Relaxed structures from a DFT study of P on O's site in Nb2O5 (C2/c)

They can include metastable forms and reference structures, such as a clean host or a free molecule. Learned potentials proposed many of the starting structures, and made any amorphous part.

A periodic cell (Nb20O49P, charge -1), relaxed in r2SCAN:
70
Lattice="6.3972 -7.3394 0.0298 -7.8231 -2.4465 5.3619 -4.9713 -7.3394 -5.4214" pbc="T T T"
Nb -0.747 -13.424 -4.057
Nb -3.549 -11.06 -4.059
P -5.328 -7.534 -4.074
Nb -3.505 -6.087 -4.043
O -1.859 -14.985 -3.364
O -1.731 -10.153 -3.401
O 2.141 -11.938 -2.87
O -4.231 -9.662 -2.778
O -7.082 -9.984 -2.611
O -0.662 -12.495 -2.483
O -0.673 -7.613 -2.498
O -3.191 -11.927 -2.032
O 3.159 -9.395 -1.994
O -3.161 -6.979 -1.995
Nb -4.264 -13.427 -1.371
O -6.041 -12.656 -1.373
Nb -1.426 -10.96 -1.355
O 0.36 -10.224 -1.352
Nb -7.836 -8.506 -1.38
Nb -4.267 -8.466 -1.378
Nb 2.126 -6.05 -1.382
Nb 2.15 -10.923 -1.339
Nb -1.405 -6.072 -1.325
O 0.357 -5.294 -1.339
O -6.061 -7.779 -1.222
O -2.47 -14.323 -0.675
O -8.839 -11.891 -0.745
O -2.44 -9.407 -0.698
O 3.88 -6.964 -0.712
O -2.484 -4.564 -0.702
O -5.006 -14.954 -0.235
O -4.948 -10.039 -0.2
O 1.395 -7.612 -0.215
O -4.989 -5.155 -0.219
O 1.392 -2.655 -0.128
O -7.817 -14.393 0.148
O -7.776 -9.529 0.124
O -1.468 -2.308 0.065
O -1.424 -11.932 0.187
O -1.401 -7.047 0.213
O -10.235 -10.114 0.607
O -3.951 -12.592 0.682
O -3.934 -7.688 0.652
O 2.388 -5.249 0.654
O -3.966 -2.806 0.663
O -6.754 -11.771 1.295
Nb -8.56 -11.026 1.318
Nb -4.985 -11.041 1.314
O -0.354 -9.319 1.332
Nb -2.127 -8.621 1.336
Nb 1.45 -8.56 1.336
O -6.756 -6.861 1.341
Nb -8.545 -6.13 1.332
Nb -4.976 -6.146 1.305
O -0.369 -4.451 1.35
Nb -2.148 -3.723 1.33
O -3.175 -10.136 2.015
O -9.49 -7.69 2.004
O -3.165 -5.254 1.996
O -5.719 -9.494 2.453
O 0.629 -7.067 2.521
O -5.657 -4.634 2.499
O -8.543 -5.123 2.842
O -2.14 -7.61 2.865
O -4.654 -6.979 3.352
O -4.651 -2.091 3.362
O -1.035 -10.232 3.891
Nb -2.839 -6.071 4.023
Nb -5.658 -3.614 4.022
Nb -2.836 -10.9 4.054

A periodic cell (Nb20O49P, charge +1), relaxed in r2SCAN:
70
Lattice="6.3972 -7.3394 0.0298 -7.8231 -2.4465 5.3619 -4.9713 -7.3394 -5.4214" pbc="T T T"
Nb -3.582 -11.057 -4.069
Nb -3.491 -6.163 -4.074
Nb -0.849 -13.343 -3.999
P -5.523 -7.718 -3.981
O -1.706 -10.205 -3.406
O -1.898 -14.977 -3.328
O 2.07 -12.067 -2.877
O -4.211 -9.689 -2.833
O -7.078 -9.98 -2.597
O -0.709 -7.621 -2.509
O -0.622 -12.548 -2.399
O -3.174 -11.951 -2.045
O 3.185 -9.434 -2.01
O -3.195 -6.963 -1.997
Nb -4.251 -13.44 -1.376
Nb 2.139 -10.967 -1.377
Nb -7.87 -8.522 -1.354
Nb -4.335 -8.444 -1.436
Nb 2.15 -6.077 -1.393
Nb -1.406 -6.042 -1.361
O 0.37 -5.341 -1.399
O -6.03 -12.675 -1.349
Nb -1.449 -10.941 -1.331
O 0.371 -10.252 -1.347
O -6.115 -7.773 -1.148
O -8.835 -11.901 -0.747
O -2.456 -9.397 -0.725
O 3.922 -6.997 -0.727
O -2.381 -4.431 -0.718
O -2.493 -14.327 -0.649
O -4.963 -10.053 -0.254
O -4.999 -14.997 -0.225
O 1.399 -7.621 -0.228
O -4.903 -5.131 -0.181
O 1.447 -2.714 -0.18
O -7.8 -14.422 0.182
O -1.452 -11.916 0.222
O -7.847 -9.551 0.152
O -1.409 -7.005 0.191
O -1.018 -1.598 0.476
O -10.317 -10.162 0.634
O -3.949 -7.697 0.623
O -3.835 -2.729 0.596
O -3.947 -12.591 0.696
O 2.383 -5.308 0.656
O -0.405 -4.391 1.249
O -6.749 -11.804 1.303
Nb -8.545 -11.075 1.331
Nb -5.003 -11.032 1.269
O -0.355 -9.316 1.317
Nb -2.103 -8.559 1.286
Nb 1.447 -8.545 1.333
O -6.775 -6.853 1.316
Nb -4.994 -6.188 1.311
Nb -8.561 -6.118 1.331
Nb -2.211 -3.729 1.353
O -3.136 -10.134 2.002
O -9.542 -7.709 1.955
O -3.147 -5.219 2.029
O -5.686 -9.514 2.433
O 0.608 -7.063 2.51
O -5.673 -4.632 2.465
O -2.149 -7.589 2.84
O -8.547 -5.222 2.948
O -4.646 -6.984 3.335
O -4.665 -2.117 3.357
Nb -2.851 -10.883 3.88
O -1.065 -10.219 3.934
Nb -5.666 -3.653 3.997
Nb -2.82 -6.086 4.051

A periodic cell (Nb20O49P, charge +1, atomic moments summing to 1.5 μB), relaxed in r2SCAN:
70
Lattice="6.3972 -7.3394 0.0298 -7.8231 -2.4465 5.3619 -4.9713 -7.3394 -5.4214" pbc="T T T"
P -5.528 -7.749 -4.201
Nb -3.529 -6.178 -4.076
Nb -0.871 -13.348 -4.004
Nb -3.582 -11.02 -4.034
O -1.723 -10.188 -3.373
O -1.868 -14.978 -3.341
O 2.084 -12.03 -2.862
O -4.254 -9.541 -2.85
O -7.086 -9.995 -2.601
O -0.698 -7.618 -2.498
O -0.649 -12.557 -2.387
O -3.216 -11.908 -2.028
O 3.173 -9.426 -2.018
O -3.205 -6.978 -1.996
Nb -4.254 -13.444 -1.365
O -6.032 -12.679 -1.351
Nb 2.134 -10.982 -1.369
Nb -7.842 -8.531 -1.365
O -6.035 -7.775 -1.361
Nb 2.142 -6.081 -1.396
Nb -1.414 -6.034 -1.375
O 0.361 -5.333 -1.4
Nb -1.427 -10.964 -1.319
O 0.36 -10.24 -1.33
Nb -4.256 -8.476 -1.305
O -2.481 -14.337 -0.666
O -8.834 -11.91 -0.744
O -2.431 -9.408 -0.686
O 3.916 -6.99 -0.747
O -2.385 -4.434 -0.708
O -5.02 -14.993 -0.224
O -4.965 -10.067 -0.228
O 1.4 -7.606 -0.216
O -4.906 -5.135 -0.163
O 1.426 -2.68 -0.143
O -7.771 -9.53 0.143
O -7.783 -14.445 0.193
O -1.451 -11.936 0.235
O -1.413 -7 0.191
O -1.109 -1.671 0.398
O -10.242 -10.176 0.607
O -3.841 -2.731 0.619
O -3.952 -12.609 0.696
O -3.947 -7.693 0.674
O 2.385 -5.264 0.665
O -6.769 -11.822 1.284
Nb -8.571 -11.054 1.335
Nb -5.033 -11.075 1.286
O -0.339 -9.324 1.344
Nb 1.452 -8.551 1.335
Nb -2.076 -8.54 1.303
O -6.766 -6.884 1.279
Nb -8.566 -6.153 1.324
Nb -5.008 -6.165 1.349
O -0.394 -4.366 1.276
Nb -2.218 -3.743 1.351
O -3.143 -10.127 1.962
O -9.562 -7.716 1.962
O -3.137 -5.237 2.039
O -5.697 -9.523 2.436
O 0.636 -7.062 2.513
O -5.671 -4.639 2.506
O -2.137 -7.601 2.868
O -8.542 -5.226 2.921
O -4.646 -6.985 3.354
O -4.643 -2.104 3.368
Nb -2.881 -10.875 3.799
O -1.078 -10.225 3.939
Nb -5.667 -3.619 4.033
Nb -2.821 -6.088 4.072

A periodic cell (Nb20O49P, charge +3), relaxed in r2SCAN:
70
Lattice="6.3972 -7.3394 0.0298 -7.8231 -2.4465 5.3619 -4.9713 -7.3394 -5.4214" pbc="T T T"
P -5.204 -8.149 -4.135
Nb -3.52 -6.12 -4.073
Nb -0.87 -13.439 -4.023
Nb -3.531 -11.063 -4.043
O -1.77 -15.036 -3.384
O -1.828 -10.115 -3.327
O -4.565 -9.149 -3.09
O 2.055 -12.049 -2.869
O -7.119 -10.027 -2.587
O -0.763 -12.532 -2.474
O -0.689 -7.625 -2.479
O -3.295 -11.809 -2.029
O 3.155 -9.45 -2.041
O -3.257 -7.001 -2.021
Nb -4.234 -13.433 -1.394
Nb 2.136 -10.998 -1.354
Nb -7.829 -8.562 -1.357
O -6.034 -7.746 -1.361
Nb -1.405 -6.055 -1.375
Nb 2.142 -6.135 -1.421
O 0.364 -5.359 -1.355
O -6.033 -12.75 -1.337
Nb -1.446 -10.932 -1.323
O 0.357 -10.271 -1.34
Nb -4.269 -8.391 -1.105
O -2.479 -14.34 -0.692
O -8.835 -11.959 -0.701
O -2.466 -9.398 -0.694
O 3.925 -7.013 -0.705
O -2.388 -4.459 -0.704
O -4.988 -15.057 -0.263
O -4.974 -10.12 -0.321
O 1.419 -7.624 -0.212
O -4.91 -5.136 -0.131
O 1.423 -2.653 -0.104
O -7.683 -14.578 0.213
O -1.465 -11.953 0.206
O -7.727 -9.525 0.166
O -1.443 -7.018 0.195
O -1.083 -1.735 0.346
O -10.174 -10.139 0.587
O -3.834 -2.75 0.617
O -3.969 -12.634 0.677
O -3.976 -7.685 0.711
O 2.42 -5.256 0.687
Nb -5.047 -11.102 1.236
O -6.776 -11.854 1.267
Nb -8.557 -11.036 1.338
O -0.324 -9.354 1.332
Nb 1.453 -8.591 1.329
Nb -2.05 -8.547 1.339
O -6.764 -6.895 1.311
Nb -8.552 -6.158 1.292
O -0.369 -4.328 1.349
Nb -5.04 -6.091 1.429
Nb -2.221 -3.792 1.367
O -3.16 -10.133 1.948
O -9.585 -7.758 1.929
O -3.12 -5.279 2.078
O -5.696 -9.54 2.398
O 0.713 -7.05 2.479
O -5.668 -4.616 2.553
O -2.115 -7.63 2.892
O -8.562 -5.249 2.893
O -4.636 -7.017 3.39
O -4.646 -2.086 3.37
Nb -2.909 -10.9 3.772
O -1.102 -10.242 3.921
Nb -2.833 -6.132 4.132
Nb -5.685 -3.562 4.087

A periodic cell (Nb20O49P, atomic moments summing to 0.8 μB), relaxed in r2SCAN:
70
Lattice="6.3972 -7.3394 0.0298 -7.8231 -2.4465 5.3619 -4.9713 -7.3394 -5.4214" pbc="T T T"
Nb -3.556 -11.081 -4.055
P -5.501 -7.744 -4.07
Nb -3.61 -6.215 -4.054
Nb -0.773 -13.373 -4.006
O -1.712 -10.207 -3.395
O -1.892 -14.977 -3.33
O 2.09 -12.012 -2.858
O -4.216 -9.688 -2.824
O -7.069 -9.976 -2.603
O -0.704 -7.615 -2.505
O -0.622 -12.553 -2.396
O -3.187 -11.965 -2.029
O 3.174 -9.407 -2.01
O -3.197 -6.96 -2.012
O -6.029 -12.662 -1.355
Nb 2.13 -10.951 -1.369
Nb -7.858 -8.522 -1.361
Nb -4.32 -8.451 -1.425
Nb 2.16 -6.071 -1.379
Nb -1.407 -6.024 -1.381
O 0.376 -5.332 -1.386
Nb -4.268 -13.467 -1.347
Nb -1.451 -10.964 -1.327
O 0.35 -10.241 -1.342
O -6.096 -7.764 -1.179
O -8.824 -11.9 -0.752
O -2.456 -9.398 -0.723
O 3.928 -6.991 -0.735
O -2.382 -4.422 -0.712
O -2.487 -14.335 -0.648
O -5.018 -14.99 -0.204
O -4.965 -10.044 -0.244
O 1.403 -7.613 -0.221
O -4.912 -5.119 -0.174
O 1.446 -2.722 -0.162
O -7.813 -9.543 0.142
O -7.797 -14.409 0.169
O -1.457 -11.923 0.23
O -1.423 -7.001 0.168
O -1.058 -1.667 0.432
O -10.277 -10.192 0.621
O -3.952 -7.684 0.625
O -3.835 -2.723 0.614
O -3.954 -12.59 0.7
O 2.422 -5.3 0.664
O -6.758 -11.787 1.294
Nb -8.577 -11.056 1.329
Nb -5.016 -11.034 1.275
O -0.352 -9.305 1.317
Nb -2.104 -8.561 1.275
Nb 1.456 -8.535 1.343
O -6.777 -6.852 1.314
Nb -8.586 -6.155 1.335
Nb -5.003 -6.173 1.32
O -0.392 -4.395 1.259
Nb -2.198 -3.725 1.343
O -3.143 -10.128 1.981
O -9.551 -7.71 1.962
O -3.138 -5.215 2.018
O -5.688 -9.503 2.443
O 0.606 -7.068 2.52
O -5.657 -4.639 2.499
O -2.148 -7.587 2.828
O -8.555 -5.224 2.937
O -4.642 -6.982 3.334
O -4.66 -2.114 3.364
Nb -2.858 -10.893 3.865
O -1.069 -10.228 3.906
Nb -2.819 -6.079 4.044
Nb -5.671 -3.636 4.033

A periodic cell (Nb20O49P, charge +2, atomic moments summing to 0.9 μB), relaxed in r2SCAN:
70
Lattice="6.3972 -7.3394 0.0298 -7.8231 -2.4465 5.3619 -4.9713 -7.3394 -5.4214" pbc="T T T"
Nb -3.485 -11.127 -4.066
P -5.3 -8.166 -4.087
Nb -3.565 -6.142 -4.092
Nb -0.69 -13.507 -4
O -1.847 -15.039 -3.355
O -1.824 -10.116 -3.334
O -4.581 -9.149 -3.075
O 2.062 -12.039 -2.86
O -7.115 -10.014 -2.601
O -0.748 -12.557 -2.464
O -0.687 -7.614 -2.499
O -3.293 -11.807 -2.035
O 3.166 -9.446 -2.033
O -3.252 -7 -2.026
Nb -4.255 -13.425 -1.396
Nb 2.136 -10.995 -1.351
Nb -7.836 -8.542 -1.378
Nb 2.163 -6.122 -1.373
Nb -1.403 -6.049 -1.392
O 0.377 -5.364 -1.353
O -6.034 -12.715 -1.34
Nb -1.442 -10.951 -1.332
O 0.35 -10.27 -1.349
O -6.029 -7.749 -1.336
Nb -4.256 -8.404 -1.118
O -2.489 -14.332 -0.692
O -8.834 -11.919 -0.721
O -2.459 -9.404 -0.688
O 3.968 -7.015 -0.669
O -2.382 -4.46 -0.709
O -5.005 -15.036 -0.263
O -4.976 -10.113 -0.299
O 1.421 -7.635 -0.216
O -4.918 -5.142 -0.146
O 1.444 -2.683 -0.115
O -7.759 -9.519 0.146
O -7.752 -14.492 0.198
O -1.467 -11.955 0.2
O -1.443 -7.021 0.177
O -1.082 -1.795 0.329
O -10.215 -10.145 0.596
O -3.834 -2.761 0.614
O -3.972 -12.621 0.684
O -3.974 -7.681 0.703
O 2.463 -5.287 0.696
O -6.777 -11.826 1.28
Nb -5.04 -11.09 1.259
Nb -8.569 -11.034 1.322
Nb 1.481 -8.575 1.343
Nb -2.035 -8.549 1.332
O -6.773 -6.896 1.3
Nb -8.568 -6.177 1.293
O -0.353 -4.339 1.341
O -0.324 -9.347 1.357
Nb -5.044 -6.096 1.415
Nb -2.2 -3.782 1.351
O -9.594 -7.736 1.949
O -3.152 -10.129 1.952
O -3.129 -5.263 2.047
O -5.67 -9.536 2.443
O 0.657 -7.042 2.487
O -5.682 -4.62 2.535
O -2.123 -7.616 2.884
O -8.544 -5.241 2.882
O -4.644 -7.007 3.375
O -4.657 -2.099 3.384
Nb -2.889 -10.907 3.775
O -1.097 -10.239 3.94
Nb -2.839 -6.113 4.103
Nb -5.683 -3.588 4.086

A periodic cell (Nb20O49P, charge +5), relaxed in r2SCAN:
70
Lattice="6.3972 -7.3394 0.0298 -7.8231 -2.4465 5.3619 -4.9713 -7.3394 -5.4214" pbc="T T T"
Nb -3.56 -11.03 -4.069
Nb -0.866 -13.426 -4.032
Nb -3.258 -5.995 -4.007
P -5.869 -8.66 -3.76
O -1.858 -14.975 -3.372
O -1.837 -10.098 -3.367
O -4.483 -9.208 -3.171
O 2.006 -12.117 -2.862
O -6.876 -9.673 -2.917
O -0.747 -12.525 -2.479
O -0.689 -7.606 -2.527
O -3.273 -11.804 -2.036
O 3.178 -9.493 -2.028
O -3.215 -6.977 -2.009
Nb -4.289 -13.391 -1.402
Nb 2.082 -10.986 -1.384
Nb -1.471 -10.905 -1.384
O 0.338 -10.233 -1.409
O -6.018 -7.794 -1.428
Nb -1.308 -6.141 -1.352
Nb 2.162 -6.134 -1.398
O -6.07 -12.691 -1.349
Nb -7.904 -8.481 -1.345
O 0.405 -5.335 -1.324
Nb -4.234 -8.359 -1.119
O -2.439 -14.287 -0.679
O -8.865 -11.941 -0.671
O -2.458 -9.381 -0.702
O 3.943 -7.042 -0.666
O -2.377 -4.511 -0.71
O -4.971 -10.089 -0.303
O -4.936 -14.959 -0.202
O 1.407 -7.627 -0.212
O 1.431 -2.752 -0.197
O -4.902 -5.134 -0.131
O -7.814 -9.542 0.127
O -7.659 -14.585 0.209
O -1.382 -11.857 0.21
O -1.385 -7.029 0.239
O -1.191 -2.04 0.278
O -10.365 -10.14 0.636
O -3.879 -2.783 0.607
O -3.928 -12.587 0.671
O -3.955 -7.673 0.691
O 2.456 -5.253 0.719
Nb -5.02 -11.066 1.245
Nb -2.237 -3.912 1.168
O -6.778 -11.836 1.289
Nb -8.532 -11.072 1.287
Nb 1.441 -8.6 1.324
O -6.759 -6.907 1.268
Nb -8.463 -5.983 1.257
O -0.335 -9.367 1.386
Nb -2.053 -8.565 1.364
Nb -5.051 -6.097 1.424
O -0.397 -4.377 1.409
O -3.15 -10.144 1.984
O -9.484 -7.663 1.957
O -3.146 -5.228 2.115
O -5.676 -9.537 2.421
O 0.68 -7.089 2.532
O -5.72 -4.61 2.526
O -2.121 -7.616 2.903
O -8.492 -5.205 2.908
O -4.628 -7.007 3.389
O -4.546 -2.161 3.353
Nb -2.879 -10.899 3.818
O -1.099 -10.233 4.086
Nb -2.842 -6.145 4.139
Nb -5.693 -3.604 4.077

A periodic cell (Nb20O49P, charge +4, atomic moments summing to 0.9 μB), relaxed in r2SCAN:
70
Lattice="6.3972 -7.3394 0.0298 -7.8231 -2.4465 5.3619 -4.9713 -7.3394 -5.4214" pbc="T T T"
Nb -3.549 -11.053 -4.072
Nb -0.829 -13.443 -4.022
Nb -3.266 -5.993 -4.002
P -5.86 -8.665 -3.75
O -1.862 -14.988 -3.368
O -1.833 -10.102 -3.371
O -4.478 -9.212 -3.157
O 2.009 -12.112 -2.864
O -6.871 -9.678 -2.912
O -0.739 -12.529 -2.469
O -0.689 -7.615 -2.528
O -3.275 -11.81 -2.028
O 3.165 -9.492 -2.033
O -3.218 -6.975 -2.009
Nb -4.293 -13.389 -1.396
Nb 2.088 -10.973 -1.381
Nb -1.467 -10.906 -1.395
O 0.336 -10.232 -1.41
Nb -7.914 -8.485 -1.356
O -6.024 -7.789 -1.43
Nb -1.307 -6.152 -1.353
Nb 2.17 -6.135 -1.38
O -6.067 -12.677 -1.347
O 0.405 -5.339 -1.326
Nb -4.24 -8.355 -1.107
O -2.443 -14.281 -0.683
O -8.851 -11.93 -0.684
O -2.464 -9.381 -0.709
O 3.942 -7.031 -0.661
O -2.37 -4.513 -0.723
O -4.981 -10.084 -0.298
O -4.943 -14.958 -0.2
O 1.403 -7.629 -0.203
O 1.427 -2.752 -0.193
O -4.896 -5.134 -0.135
O -7.82 -9.539 0.127
O -7.684 -14.547 0.219
O -1.39 -11.859 0.203
O -1.389 -7.043 0.233
O -1.176 -2.037 0.286
O -10.372 -10.138 0.643
O -3.874 -2.781 0.605
O -3.937 -12.589 0.673
O -3.953 -7.672 0.697
O 2.46 -5.262 0.729
Nb -2.232 -3.908 1.156
O -6.777 -11.836 1.296
Nb -8.529 -11.074 1.274
Nb -5.015 -11.062 1.254
Nb 1.438 -8.598 1.34
O -6.764 -6.914 1.261
Nb -8.461 -5.987 1.251
O -0.335 -9.385 1.384
Nb -2.055 -8.588 1.37
Nb -5.058 -6.085 1.43
O -0.391 -4.386 1.4
O -3.173 -10.146 1.952
O -9.488 -7.664 1.958
O -3.141 -5.22 2.101
O -5.684 -9.536 2.435
O 0.668 -7.081 2.531
O -5.726 -4.615 2.52
O -2.124 -7.61 2.897
O -8.495 -5.195 2.894
O -4.631 -7.006 3.383
O -4.547 -2.15 3.355
Nb -2.858 -10.883 3.82
O -1.08 -10.218 4.069
Nb -2.837 -6.146 4.127
Nb -5.694 -3.618 4.094

A periodic cell (Nb20O49P, charge +7), relaxed in r2SCAN:
70
Lattice="6.3972 -7.3394 0.0298 -7.8231 -2.4465 5.3619 -4.9713 -7.3394 -5.4214" pbc="T T T"
O 1.005 -13.64 -4.65
Nb -0.983 -13.613 -4.077
Nb -3.626 -10.961 -4.057
Nb -3.285 -6.099 -3.678
O -1.775 -10.111 -3.365
O -1.792 -15.1 -3.336
O 2.089 -11.898 -2.905
O -4.317 -9.456 -2.942
O -0.61 -12.517 -2.613
O -7.161 -10.109 -2.459
O -0.794 -7.557 -2.36
O -3.233 -11.85 -2.091
O 3.107 -9.438 -1.986
O -3.322 -6.952 -1.961
Nb -1.313 -11.036 -1.539
O -6.135 -7.764 -1.479
Nb -4.195 -13.346 -1.406
Nb 2.164 -6.084 -1.381
O -6.079 -12.753 -1.256
O 0.357 -10.179 -1.301
Nb -7.925 -8.569 -1.301
Nb -4.446 -8.565 -1.343
Nb 2.072 -11.092 -1.243
O 0.412 -5.288 -1.227
Nb -1.319 -6.037 -1.118
O -2.524 -14.302 -0.668
O -8.859 -11.871 -0.671
O -2.436 -9.446 -0.714
O 3.937 -6.965 -0.664
O -2.444 -4.491 -0.686
O -4.971 -15.166 -0.369
O -5.033 -10.095 -0.248
O -5.029 -5.223 -0.214
O 1.338 -2.651 -0.2
O 1.441 -7.569 -0.135
O -1.436 -11.922 0.119
O -1.379 -1.991 0.24
O -7.86 -9.474 0.268
O -1.438 -7.001 0.427
O -4.001 -12.616 0.706
O -10.401 -10.11 0.707
O -3.984 -7.729 0.672
O 2.593 -5.141 0.669
O -3.97 -2.796 0.681
Nb -2.229 -8.792 1.028
Nb -8.521 -5.973 1.239
O -6.854 -11.799 1.335
Nb -5.115 -11.094 1.306
O -6.815 -6.921 1.284
Nb -5.071 -6.244 1.338
O -0.385 -4.406 1.343
Nb -2.099 -3.474 1.288
Nb -8.597 -10.95 1.44
Nb 1.324 -8.612 1.353
O -0.462 -9.325 1.454
O -3.069 -5.253 1.939
O -3.216 -10.11 2.033
O -9.516 -7.638 2.018
O -5.735 -9.523 2.465
O 0.698 -7.043 2.522
O -5.621 -4.64 2.51
O -8.406 -5.052 2.855
O -4.566 -6.977 3.331
O -4.697 -2.093 3.402
O -2.117 -7.772 3.643
Nb -2.89 -5.788 3.706
Nb -3.077 -11.105 3.913
O -1.093 -9.965 4.098
Nb -5.632 -3.694 4.054
P -1.293 -8.541 4.651

A periodic cell (Nb20O49P, charge +6, atomic moments summing to 0.6 μB), relaxed in r2SCAN:
70
Lattice="6.3972 -7.3394 0.0298 -7.8231 -2.4465 5.3619 -4.9713 -7.3394 -5.4214" pbc="T T T"
Nb -0.961 -13.323 -4.089
Nb -3.616 -10.964 -4.047
Nb -3.246 -5.98 -4.025
O -1.609 -15.093 -3.457
O -1.834 -10.092 -3.377
P -5.981 -8.767 -3.445
O -4.499 -9.27 -3.119
O 1.999 -12.114 -2.89
O -6.923 -9.907 -2.8
O -0.778 -12.534 -2.463
O -0.697 -7.62 -2.52
O -3.287 -11.777 -2.04
O 3.173 -9.482 -2.012
O -3.227 -6.98 -2.032
O -6.013 -7.922 -1.86
Nb -4.268 -13.379 -1.404
O -6.055 -12.7 -1.382
Nb 2.084 -10.998 -1.408
Nb -1.443 -10.945 -1.397
O 0.338 -10.231 -1.419
Nb -1.304 -6.159 -1.353
Nb 2.146 -6.117 -1.431
Nb -7.967 -8.497 -1.32
O 0.395 -5.328 -1.342
Nb -4.14 -8.376 -1.082
O -2.382 -4.514 -0.758
O -2.405 -14.257 -0.678
O -8.845 -11.923 -0.681
O -2.475 -9.375 -0.731
O 3.938 -6.993 -0.67
O -5.006 -10.06 -0.297
O -4.909 -14.958 -0.234
O 1.44 -7.618 -0.216
O 1.418 -2.728 -0.207
O -4.895 -5.144 -0.147
O -7.644 -14.568 0.22
O -1.389 -11.813 0.239
O -7.793 -9.503 0.167
O -1.422 -7.04 0.242
O -1.25 -1.9 0.446
O -10.354 -10.133 0.628
O -3.871 -2.809 0.61
O -3.916 -12.577 0.659
O -3.986 -7.678 0.693
O 2.395 -5.227 0.717
Nb -2.269 -3.975 1.137
Nb -5.005 -11.046 1.25
O -6.77 -6.891 1.225
O -6.759 -11.832 1.288
Nb -8.518 -11.084 1.288
Nb 1.473 -8.601 1.308
Nb -8.477 -5.95 1.292
O -0.403 -4.386 1.337
O -0.303 -9.338 1.382
Nb -2.045 -8.589 1.407
Nb -5.077 -6.071 1.431
O -9.477 -7.655 1.949
O -3.151 -10.145 2.032
O -3.142 -5.286 2.104
O -5.696 -9.522 2.396
O 0.846 -7.061 2.509
O -5.705 -4.573 2.517
O -2.096 -7.626 2.925
O -8.503 -5.201 2.955
O -4.632 -6.993 3.385
O -4.559 -2.109 3.372
Nb -2.903 -10.92 3.925
O -1.11 -10.224 4.082
Nb -2.834 -6.124 4.131
Nb -5.727 -3.596 4.099

A periodic cell (Nb20O49P, charge -1), relaxed in r2SCAN:
70
Lattice="6.3972 -7.3394 0.0298 -7.8231 -2.4465 5.3619 -4.9713 -7.3394 -5.4214" pbc="T T T"
Nb -3.518 -6.147 -4.092
Nb -0.716 -13.517 -4.05
Nb -3.577 -11.051 -4.023
O -5.307 -6.869 -4.036
O -1.745 -15.049 -3.404
O -1.73 -10.146 -3.39
O 2.158 -11.835 -3.034
O -4.227 -9.495 -2.854
O -7.175 -10.102 -2.602
O -0.735 -12.499 -2.532
O -0.691 -7.557 -2.526
O -3.221 -11.863 -2.011
O 3.247 -9.3 -2.011
O -3.214 -6.945 -2.042
Nb 2.079 -10.798 -1.533
O 0.301 -10.045 -1.472
O -6.088 -7.882 -1.466
Nb -4.23 -13.428 -1.381
O -6.006 -12.686 -1.35
Nb -1.411 -10.951 -1.352
Nb -7.861 -8.57 -1.398
Nb -1.432 -6.013 -1.359
Nb -4.247 -8.451 -1.341
Nb 2.138 -6.102 -1.285
O 0.373 -5.328 -1.306
O -2.465 -4.481 -0.767
O -2.45 -14.328 -0.708
O -8.809 -11.87 -0.698
O -2.429 -9.433 -0.728
O 3.973 -6.974 -0.636
P -5.206 -5.354 -0.441
O -4.95 -14.996 -0.267
O -4.974 -10.054 -0.25
O 1.429 -7.639 -0.187
O 1.424 -2.72 -0.131
O -7.816 -9.538 0.141
O -7.777 -14.392 0.203
O -1.454 -11.955 0.196
O -1.443 -7.032 0.17
O -1.401 -2.167 0.199
O -3.967 -2.81 0.598
O -3.969 -12.583 0.665
O -10.318 -10.152 0.663
O -3.901 -7.866 0.711
O 2.441 -5.253 0.751
Nb -4.907 -10.994 1.299
O -0.33 -9.377 1.3
Nb -8.544 -6.139 1.323
Nb -2.217 -3.778 1.302
O -6.699 -11.73 1.363
Nb -8.514 -11.06 1.356
Nb -2.108 -8.582 1.358
Nb 1.431 -8.64 1.356
O -6.855 -6.992 1.388
O -0.387 -4.429 1.35
Nb -5.009 -6.36 1.47
O -3.104 -10.142 1.981
O -9.586 -7.695 1.963
O -3.156 -5.304 2.027
O -5.636 -9.44 2.481
O 0.708 -7.059 2.492
O -5.686 -4.72 2.579
O -2.087 -7.619 2.905
O -8.509 -5.155 2.866
O -4.674 -2.106 3.333
O -4.604 -7.013 3.531
Nb -5.664 -3.666 4.043
Nb -2.804 -10.964 4.076
O -1.022 -10.217 4.056
Nb -2.82 -6.075 4.086

A periodic cell (Nb20O49P, charge +1), relaxed in r2SCAN:
70
Lattice="6.3972 -7.3394 0.0298 -7.8231 -2.4465 5.3619 -4.9713 -7.3394 -5.4214" pbc="T T T"
Nb -0.723 -13.518 -4.064
Nb -3.619 -11.097 -4.079
O -5.321 -6.916 -4.1
Nb -3.566 -6.179 -4.079
O -1.744 -15.056 -3.395
O -1.709 -10.138 -3.433
O 2.149 -11.907 -2.975
O -4.235 -9.541 -2.895
O -0.69 -12.506 -2.556
O -7.129 -10.097 -2.562
O -0.722 -7.587 -2.506
O -3.201 -11.868 -2.034
O 3.201 -9.322 -2.031
O -3.25 -6.968 -2.046
Nb -1.458 -10.826 -1.561
Nb 2.146 -10.868 -1.477
O 0.323 -10.143 -1.453
O -6.066 -7.82 -1.455
Nb -4.229 -13.42 -1.374
Nb -7.848 -8.535 -1.416
Nb -4.277 -8.505 -1.393
O -6.001 -12.668 -1.326
Nb -1.449 -6.071 -1.334
Nb 2.097 -6.136 -1.277
O 0.322 -5.342 -1.295
O -2.403 -14.285 -0.696
O -8.811 -11.846 -0.691
O -2.447 -9.455 -0.683
O 3.946 -6.983 -0.658
O -2.652 -4.611 -0.705
O -4.913 -14.939 -0.206
O -4.987 -10.024 -0.234
O 1.408 -7.657 -0.177
P -5.7 -5.171 -0.239
O 1.409 -2.727 -0.15
O -0.861 -12.049 0.012
O -1.439 -2.236 0.137
O -7.779 -14.394 0.193
O -7.793 -9.481 0.159
O -1.4 -7.069 0.185
O -3.791 -12.475 0.617
O -3.88 -7.724 0.611
O -3.971 -2.817 0.642
O -10.315 -10.14 0.671
O 2.435 -5.277 0.743
O -6.697 -11.741 1.343
Nb -8.481 -10.991 1.297
Nb -4.918 -10.991 1.305
Nb -8.548 -6.206 1.324
O -0.416 -4.471 1.31
Nb -2.222 -3.74 1.331
O -0.343 -9.376 1.356
Nb -2.097 -8.586 1.371
Nb 1.427 -8.64 1.383
O -6.798 -6.968 1.477
Nb -4.941 -6.408 1.582
O -3.139 -10.101 1.99
O -9.557 -7.674 1.996
O -3.199 -5.293 2.015
O -5.651 -9.435 2.464
O 0.708 -7.058 2.512
O -5.689 -4.698 2.602
O -8.513 -5.098 2.779
O -2.147 -7.584 2.894
O -4.653 -2.083 3.361
O -4.687 -6.983 3.576
Nb -2.82 -10.956 4.049
O -1.051 -10.203 4.069
Nb -2.814 -6.05 4.107
Nb -5.683 -3.646 4.052
